Monoclinic K2Li2PbO4 from first principles

The starting structure is a calculated one from the Alexandria database (agm004557701).

Method
HSE06: hybrid DFT (our DFT code), gave the structure
r2SCAN: meta-GGA DFT (our DFT code), relaxed for itself
RPA@r2SCAN: random-phase approximation (VASP), at the HSE06 geometry

Computing times, on virtual CPUs of a shared AMD EPYC server
Method | k-points | One run
HSE06 (our DFT code) | 10×10×6 | 46 s on 8 CPUs
r2SCAN (our DFT code) | 10×10×6 | 1.8 min on 1 CPU
rSCAN (VASP) | 10×10×6 | not given
TASK (VASP) | 10×10×6 | not given
ωB97X (VASP) | 4×4×3 | not given
RPA@r2SCAN (VASP) | n/a | not given
One run is the wall time to compute the 9-atom cell from scratch, at fixed geometry with those k-points, plus any analysis of its bands, orbitals and charges, which differs between methods. The RPA's time for a cell covers about twenty starts of its program, on the primitive cell and several k-meshes, which count as one run.

Spin-orbit coupling is left out of the properties listed below, though the crystal holds Pb. The RPA's numerical error is about 5 meV per atom in a crystal with a clear gap and 15 in one without, or at times three times that, so it doesn't resolve smaller differences.

Structure
The crystal is monoclinic (C2/m). Its primitive cell in extended XYZ format, in Å:
9
Lattice="0 -3.3713 0 -6.0674 1.6857 0.0047 2.2292 0 -5.9299" pbc="T T T"
Li -0.007 -1.686 -5.858
Li -3.831 0 -0.067
O -1.842 -1.686 -5.098
O -1.996 0 -0.827
O 1.523 -1.686 -4.638
O -5.361 0 -1.287
K -3.404 -1.686 -2.609
K -0.435 0 -3.316
Pb 0 0 0

Properties
Property | HSE06 | r2SCAN | RPA@r2SCAN
Band gap (eV) | 3.11 | 2.17 | n/a
Formation energy (eV/atom) | −1.427 | −1.605 | −1.630
Volume per atom (Å³) | 13.47 | 13.46 | n/a
Harmonic-mean electron mass (m_e) | n/a | 0.480 | n/a

In HSE06 the gap is indirect. ωB97X typically makes a semiconductor's gap 4.2 eV too wide. The hybrid ωB97X in the program VASP disagrees on the band gap, giving 7.88 eV. TASK in the program VASP disagrees on the harmonic-mean electron mass, giving 0.721 m_e.

Stability
At 0 K, PBEsol in our DFT code finds no imaginary vibration at the zone centre.